Relaxed structures: Na2MnSnSe4

In Na2MnSnSe4, every Se atom was replaced by S or Te. Each began in the structure of Na2MnSnSe4, and the atoms and the lattice relaxed within its symmetry.

Na2MnSnS4 (I-4), spin-polarized, relaxed in r2SCAN:
{"group": "I-4", "cell": {"a": 6.443, "c": 9.795}, "sites": [["Mn", "2b", 0, 0, 0.5], ["Na", "2a", 0, 0, 0], ["Na", "2c", 0, 0.5, 0.25], ["S", "8g", 0.2017, 0.2563, 0.6196], ["Sn", "2d", 0, 0.5, 0.75]]}

Na2MnSnTe4 (started in P-4), spin-polarized, relaxed in r2SCAN (doubtful: it relaxed to a cell whose proportions differ from the given one's by over 8%):
{"group": "I-4", "cell": {"a": 7.275, "c": 11.145}, "sites": [["Mn", "2b", 0, 0, 0.5], ["Na", "2a", 0, 0, 0], ["Na", "2c", 0, 0.5, 0.25], ["Sn", "2d", 0, 0.5, 0.75], ["Te", "8g", 0.2066, 0.2545, 0.6166]]}

Na2MnSnTe4 (started in P-4), spin-polarized, relaxed in HSE06 (doubtful: it relaxed to a cell whose proportions differ from the given one's by over 8%):
{"group": "I-4", "cell": {"a": 7.208, "c": 11.554}, "sites": [["Mn", "2b", 0, 0, 0.5], ["Na", "2a", 0, 0, 0], ["Na", "2c", 0, 0.5, 0.25], ["Sn", "2d", 0, 0.5, 0.75], ["Te", "8g", 0.2074, 0.2566, 0.6194]]}

Na2MnSnS4 (I-4), held on the lattice of Na2MnSnSe4, spin-polarized, relaxed in r2SCAN:
{"group": "I-4", "cell": {"a": 6.768, "c": 10.191}, "sites": [["Mn", "2b", 0, 0, 0.5], ["Na", "2a", 0, 0, 0], ["Na", "2c", 0, 0.5, 0.25], ["S", "8g", 0.1844, 0.2599, 0.6196], ["Sn", "2d", 0, 0.5, 0.75]]}

Na2MnSnS4 (I-4), held on the lattice of Na2MnSnSe4, spin-polarized, relaxed in HSE06 (doubtful: it relaxed to a cell whose proportions differ from the given one's by over 8%):
{"group": "I-4", "cell": {"a": 6.703, "c": 10.631}, "sites": [["Mn", "2b", 0, 0, 0.5], ["Na", "2a", 0, 0, 0], ["Na", "2c", 0, 0.5, 0.25], ["S", "8g", 0.1849, 0.2613, 0.6228], ["Sn", "2d", 0, 0.5, 0.75]]}
